Orthorhombic Ba2Mg2CuAg from first principles

Ba2Mg2CuAg was built from BaMgAu (P4/nmm) by replacing Au by Cu, then replacing 50% of the Cu by Ag in an ordered pattern.

How was it computed?
Structure relaxed by r2SCAN in a DFT program. Relaxed separately: the hybrid HSE06 and PBEsol.

Computing times, on virtual CPUs of a shared AMD EPYC server
Method | k-points | One run
r2SCAN | 6×6×6 | 89 s on 2 CPUs
PBEsol | 6×6×6 | 1.9 min on 1 CPU
r2SCAN+SOC | 6×6×6 | 2 min on 6 CPUs
HSE06 | 6×6×6 | 66 s on 16 CPUs
HSE12s | 6×6×6 | 57 s on 16 CPUs
One run is the wall time to compute the 12-atom cell from scratch, at fixed geometry with those k-points, plus any analysis of its bands, orbitals and charges, which differs between methods.

HSE06 tends to make a metal's bands too wide and its moments too large, so a GGA is often nearer to measurement. The density of states is a broadened average over interpolated bands, and can be 20% or more from the value at the Fermi level itself.

What does the calculation predict?
Formation energy (eV/atom): r2SCAN gives −0.094, HSE06 gives −0.113, PBEsol gives −0.100
Volume per atom (Å³): r2SCAN gives 31.09, HSE06 gives 32.15, PBEsol gives 29.20
Bulk modulus (GPa): PBEsol gives 22
Density of states within 0.4 eV of E_F (states/eV per atom): r2SCAN gives 0.71, HSE06 gives 0.65, PBEsol gives 0.76
Shear modulus (GPa): PBEsol gives 9

It has no band gap in r2SCAN. It has none in HSE06 or HSE12s either.

What is known of its stability?
At 0 K, r2SCAN finds no imaginary vibration at the zone centre. Its r2SCAN energy of mixing from BaMgCu and BaMgAg in the P4/nmm structure is +5 meV/atom.

Where are the atoms?
The crystal is orthorhombic (Imma). Its primitive cell in POSCAR format:
Ba2Mg2CuAg
1.0
-4.5552 4.5552 0
-4.5408 -4.5408 0
4.548 -0.0072 9.0195
Mg Ba Ag Cu
4 4 2 2
Direct
0.9912 0 0
0.5088 0.5 0
0.9912 0.5 0
0.5088 0 0
0.9152 0.9152 0.3304
0.4126 0.4126 0.3252
0.5848 0.0848 0.6696
0.0874 0.5874 0.6748
0.1559 0.1559 0.8117
0.3441 0.8441 0.1883
0.6606 0.6606 0.8211
0.8394 0.3394 0.1789